Relaxed structures: MoRu9

In MoRu9, every Ru atom was replaced by Rh or Pt. Each began in the structure of MoRu9, and the atoms and the lattice relaxed within its symmetry.

MoPt9 (P-6m2), relaxed in PBEsol:
{"group": "P-6m2", "cell": {"a": 2.749, "c": 23.069}, "sites": [["Mo", "1b", 0, 0, 0.5], ["Pt", "1c", "1/3", "2/3", 0], ["Pt", "2g", 0, 0, 0.1009], ["Pt", "2g", 0, 0, 0.3037], ["Pt", "2h", "1/3", "2/3", 0.2021], ["Pt", "2h", "1/3", "2/3", 0.4062]]}

MoPt9 (P-6m2), held on the lattice of MoRu9, relaxed in r2SCAN:
{"group": "P-6m2", "cell": {"a": 2.715, "c": 21.46}, "sites": [["Mo", "1b", 0, 0, 0.5], ["Pt", "1c", "1/3", "2/3", 0], ["Pt", "2g", 0, 0, 0.1004], ["Pt", "2g", 0, 0, 0.3019], ["Pt", "2h", "1/3", "2/3", 0.2008], ["Pt", "2h", "1/3", "2/3", 0.4039]]}

MoPt9 (P-6m2), held on the lattice of MoRu9, relaxed in PBEsol:
{"group": "P-6m2", "cell": {"a": 2.702, "c": 21.377}, "sites": [["Mo", "1b", 0, 0, 0.5], ["Pt", "1c", "1/3", "2/3", 0], ["Pt", "2g", 0, 0, 0.1004], ["Pt", "2g", 0, 0, 0.3019], ["Pt", "2h", "1/3", "2/3", 0.2009], ["Pt", "2h", "1/3", "2/3", 0.4039]]}
